Relaxed structures: CsIn5S8

The amount of Cl in CsIn5S8 was varied, by putting it in place of one S atom (site 3 of 4) in cells of 42, 28 and 14 atoms. In each cell the atoms and the lattice relaxed.

Cl substituting for S (site 3 of 4) in CsIn5S8 (C2/m), 4.17% Cl, relaxed in r2SCAN:
42
Lattice="-2.0287 0 9.2092 9.6244 -5.8524 -0.0552 9.6244 5.8524 -0.0552" pbc="T T T"
Cs 19.206 0 -0.084
S 6.376 -3.86 0.135
Cl 6.454 0 0.057
S 6.376 3.86 0.135
In 14.924 0 1.379
In 5.179 -2.071 1.556
In 5.179 2.071 1.556
S 10.532 -3.908 2.756
S 10.494 0 2.764
S 10.532 3.908 2.756
S 4.408 0 3.007
S 13.984 -1.889 3.154
S 16.948 0 3.215
S 13.984 1.889 3.154
S 7.29 -1.944 3.292
S 7.29 1.944 3.292
In 11.621 -1.952 3.942
In 11.621 1.952 3.942
In 2.072 0 4.009
In 8.602 -3.899 4.524
In 8.602 3.899 4.524
In 8.612 0 4.567
In 15.186 0 5.092
In 5.596 -1.961 5.209
In 5.596 1.961 5.209
S 9.893 -1.963 5.821
S 9.893 1.963 5.821
S 3.22 -1.893 5.93
S 0.219 0 5.854
S 3.22 1.893 5.93
S 12.842 0 5.971
S 6.704 -3.914 6.347
S 6.704 3.914 6.347
S 6.712 0 6.363
In 11.968 -1.937 7.644
In 2.208 0 7.603
In 11.968 1.937 7.644
S 1.279 -1.929 9.021
S 10.868 0 8.995
S 1.279 1.929 9.021
Cs 7.672 -1.961 9.141
Cs 7.672 1.961 9.141

Cl substituting for S (site 3 of 4) in CsIn5S8 (C2/m), 4.17% Cl, relaxed in PBEsol:
42
Lattice="-1.9819 0 9.0927 9.5585 -5.8072 -0.0201 9.5585 5.8072 -0.0201" pbc="T T T"
Cs 19.028 0 0.003
S 6.352 -3.828 0.132
Cl 6.405 0 0.065
S 6.352 3.828 0.132
In 14.831 0 1.417
In 5.153 -2.053 1.551
In 5.153 2.053 1.551
S 10.473 -3.876 2.718
S 10.431 0 2.725
S 10.473 3.876 2.718
S 4.425 0 3.033
S 13.932 -1.877 3.197
S 16.851 0 3.228
S 13.932 1.877 3.197
S 7.262 -1.927 3.267
S 7.262 1.927 3.267
In 11.556 -1.933 3.918
In 2.064 0 3.948
In 11.556 1.933 3.918
In 8.559 -3.865 4.497
In 8.566 0 4.542
In 8.559 3.865 4.497
In 15.106 0 5.113
In 5.569 -1.945 5.176
In 5.569 1.945 5.176
S 9.839 -1.947 5.794
S 0.229 0 5.788
S 9.839 1.947 5.794
S 3.186 -1.882 5.864
S 12.744 0 5.924
S 3.186 1.882 5.864
S 6.684 -3.88 6.335
S 6.684 0 6.348
S 6.684 3.88 6.335
In 2.214 0 7.53
In 11.914 -1.926 7.595
In 11.914 1.926 7.595
S 1.277 -1.916 8.944
S 10.812 0 8.948
S 1.277 1.916 8.944
Cs 7.693 -1.947 9.041
Cs 7.693 1.947 9.041

Cl substituting for S (site 3 of 4) in CsIn5S8 (C2/m), 4.17% Cl, relaxed in HSE06:
42
Lattice="-2.0373 0 9.2523 9.6117 -5.845 -0.0672 9.6117 5.845 -0.0672" pbc="T T T"
Cs 19.167 0 -0.098
Cl 6.447 0 0.051
S 6.352 -3.858 0.165
S 6.352 3.858 0.165
In 14.872 0 1.377
In 5.134 -2.076 1.561
In 5.134 2.076 1.561
S 10.495 -3.912 2.763
S 10.462 0 2.771
S 10.495 3.912 2.763
S 4.39 0 2.975
S 13.948 -1.876 3.152
S 13.948 1.876 3.152
S 7.247 -1.945 3.341
S 16.896 0 3.252
S 7.247 1.945 3.341
In 11.595 -1.961 3.921
In 11.595 1.961 3.921
In 2.075 0 4.024
In 8.587 -3.895 4.539
In 8.587 3.895 4.539
In 8.595 0 4.573
In 15.165 0 5.123
In 5.591 -1.961 5.257
In 5.591 1.961 5.257
S 9.898 -1.957 5.799
S 9.898 1.957 5.799
S 3.214 -1.887 5.914
S 0.227 0 5.86
S 3.214 1.887 5.914
S 12.836 0 5.993
S 6.704 -3.91 6.371
S 6.717 0 6.383
S 6.704 3.91 6.371
In 2.212 0 7.622
In 11.969 -1.931 7.659
In 11.969 1.931 7.659
S 1.281 -1.934 9.022
S 10.853 0 8.987
S 1.281 1.934 9.022
Cs 7.667 -1.959 9.175
Cs 7.667 1.959 9.175

Cl substituting for S (site 3 of 4) in CsIn5S8 (C2/m), 6.25% Cl, relaxed in r2SCAN:
28
Lattice="-0.0182 7.7709 -0.0091 2.0506 0.006 -9.2543 -9.6518 -1.9203 0.0735" pbc="T T T"
Cs -7.605 5.855 -9.169
Cl -1.112 5.845 -9.147
S -1.185 1.98 -9.021
In -2.359 0.127 -7.64
In -2.373 3.833 -7.644
S -6.711 0.027 -6.326
S -6.73 3.918 -6.327
S -3.18 5.878 -6.161
S -3.25 1.985 -5.977
S -0.279 -0.002 -5.9
S -0.3 3.893 -5.891
In -5.62 1.979 -5.113
In -5.546 5.863 -5.137
In 1.009 1.948 -4.641
In 1.008 5.814 -4.626
In -2.028 -0.038 -4.021
In -2.041 3.851 -4.001
S -4.416 -0.04 -3.263
S -7.396 1.957 -3.256
S -4.432 3.924 -3.264
S -7.459 5.852 -3.275
S -0.932 1.918 -2.831
S -0.932 5.807 -2.838
In -5.455 5.851 -1.561
In -5.213 1.966 -1.461
S -6.303 0.015 -0.103
S -6.314 3.92 -0.108
Cs -9.526 1.953 0.04

Cl substituting for S (site 3 of 4) in CsIn5S8 (C2/m), 6.25% Cl, relaxed in PBEsol:
28
Lattice="-0.0054 7.7235 -0.0072 2.0003 0.0071 -9.1224 -9.5844 -1.9243 0.0352" pbc="T T T"
Cs -7.568 -1.913 -9.075
Cl -1.142 5.8 -9.052
S -1.206 1.955 -8.938
In -2.385 3.789 -7.553
In -2.372 0.11 -7.548
S -6.681 0.005 -6.318
S -6.693 3.88 -6.318
S -3.139 5.816 -6.039
S -3.216 1.952 -5.86
S -0.289 -0.007 -5.84
S -0.297 3.869 -5.831
In -5.604 1.945 -5.102
In -5.522 5.806 -5.106
In 0.983 1.94 -4.586
In 0.992 5.785 -4.567
In -2.024 -0.017 -3.951
In -2.032 3.856 -3.939
S -7.408 5.81 -3.259
S -4.417 -0.043 -3.221
S -7.346 1.936 -3.238
S -4.426 3.902 -3.224
S -0.922 1.924 -2.758
S -0.912 5.787 -2.76
In -5.198 1.937 -1.467
In -5.406 5.8 -1.548
S -6.29 -0.002 -0.1
S -6.297 3.877 -0.11
Cs -9.432 1.927 -0.009

Cl substituting for S (site 3 of 4) in CsIn5S8 (C2/m), 6.25% Cl, relaxed in HSE06:
28
Lattice="-0.0057 7.7594 0.0029 2.0625 -0.005 -9.3349 -9.6308 -1.9327 0.0889" pbc="T T T"
Cs -7.564 -1.933 -9.204
Cl -1.069 5.809 -9.201
S -1.152 1.932 -8.998
In -2.395 0.096 -7.689
In -2.38 3.795 -7.694
S -6.721 -0.008 -6.356
S -6.73 3.902 -6.35
S -3.163 5.826 -6.277
S -3.273 1.946 -6.061
S -0.318 -0.002 -5.86
S -0.339 3.881 -5.875
In -5.618 1.947 -5.175
In -5.502 5.831 -5.167
In 1.012 1.951 -4.665
In 1.022 5.804 -4.648
In -1.997 -0.014 -3.975
In -2.011 3.88 -3.977
S -4.395 -0.065 -3.348
S -7.361 1.937 -3.306
S -4.406 3.934 -3.344
S -7.411 5.828 -3.293
S -0.919 1.94 -2.82
S -0.888 5.809 -2.823
In -5.415 5.824 -1.58
In -5.111 1.943 -1.47
S -6.261 -0.008 -0.156
S -6.258 3.895 -0.15
Cs -9.412 1.943 0.057

Cl substituting for S (site 3 of 4) in CsIn5S8 (C2/m), 12.5% Cl, relaxed in r2SCAN:
14
Lattice="0 3.8995 0 -2.1893 0 9.4885 9.634 -1.9497 -0.2205" pbc="T T T"
Cl 6.614 0 0.176
In 5.144 1.95 1.595
S 0.748 1.95 2.948
S 4.27 0 3.037
S 7.165 1.95 3.297
In 1.935 0 4.151
In 8.513 0 4.536
In 5.467 1.95 5.203
S 3.065 1.95 5.84
S 0.054 0 6.044
S 6.557 0 6.37
In 2.201 0 7.73
S 1.28 1.95 9.224
Cs -1.994 0 9.468

Cl substituting for S (site 3 of 4) in CsIn5S8 (C2/m), 12.5% Cl, relaxed in PBEsol:
14
Lattice="0 3.8704 0 -2.1502 0 9.3141 9.5952 -1.9352 -0.1856" pbc="T T T"
Cl 6.553 0 0.098
In 5.135 1.935 1.577
S 0.782 1.935 2.861
S 4.305 0 3.078
S 7.187 1.935 3.217
In 1.939 0 4.082
In 8.495 0 4.471
In 5.463 1.935 5.119
S 3.063 1.935 5.81
S 0.073 0 5.957
S 6.564 0 6.301
In 2.193 0 7.616
S 1.252 1.935 9.09
Cs -1.965 0 9.282

Cl substituting for S (site 3 of 4) in CsIn5S8 (C2/m), 12.5% Cl, relaxed in HSE06:
14
Lattice="0 3.9086 0 -2.219 0 9.5726 9.6045 -1.9543 -0.2594" pbc="T T T"
Cs 0.228 0 -0.003
Cl 6.585 0 0.232
In 5.081 1.954 1.602
S 4.212 0 2.999
S 0.706 1.954 2.977
S 7.075 1.954 3.353
In 1.908 0 4.156
In 8.465 0 4.534
In 5.447 1.954 5.28
S 3.042 1.954 5.808
S 0.051 0 6.046
S 6.541 0 6.412
In 2.191 0 7.762
S 1.276 1.954 9.248
